Crystal record: PtZnGe2 (P-3m1)

PtZnGe2 was built from PtZnSn2 (P-3m1; itself made from SnCu by substitution) by replacing Sn by Ge.

Method
VASP relaxed the cell in LDA, with PBE PAW potentials (Zn, Ge_d, Pt), a 500 eV cutoff, Gaussian smearing of 0.1 eV. That geometry also served for r2SCAN (VASP). A copy was also relaxed with the machine-learned potential SevenNet-0.

Computing times, on virtual CPUs of a shared server
Method | k-points | One run
LDA (VASP) | 10×10×7 | 58 s on 1 CPU
r2SCAN (VASP) | 10×10×7 | 5 min on 2 CPUs
SevenNet-0 | n/a | under 1 s on 1 CPU
One run is the wall time to compute the 4-atom cell from scratch, at fixed geometry with those k-points, plus any analysis of its bands, orbitals and charges, which differs between methods.

The density of states is a broadened average over interpolated bands, and can be 20% or more from the value at the Fermi level itself. The Fermi velocity is from interpolated bands, which at times puts it 10 to 20% too low.

Properties
Method | Formation energy (eV/atom) | Volume per atom (Å³) | Density of states at E_F (states/eV per atom) | Mean Fermi velocity (10⁵ m/s)
LDA | −0.214 | 17.20 | 0.42 | 7.8
SevenNet-0 | −0.246 | 18.74 | n/a | n/a
r2SCAN | n/a | n/a | 0.39 | 8.5

It has no band gap in LDA.

Stability
At 0 K, SevenNet-0 finds it unstable, with imaginary vibration at the zone centre (down to 49i cm⁻¹).

Structure
{"space_group": "P-3m1 (No. 164)", "abc_angstrom": [3.963, 3.963, 5.06], "angles": [90, 90, 120], "sites": [["Zn", "1a", 0, 0, 0], ["Ge", "2d", 0.3333, 0.6667, 0.2781], ["Pt", "1b", 0, 0, 0.5]]}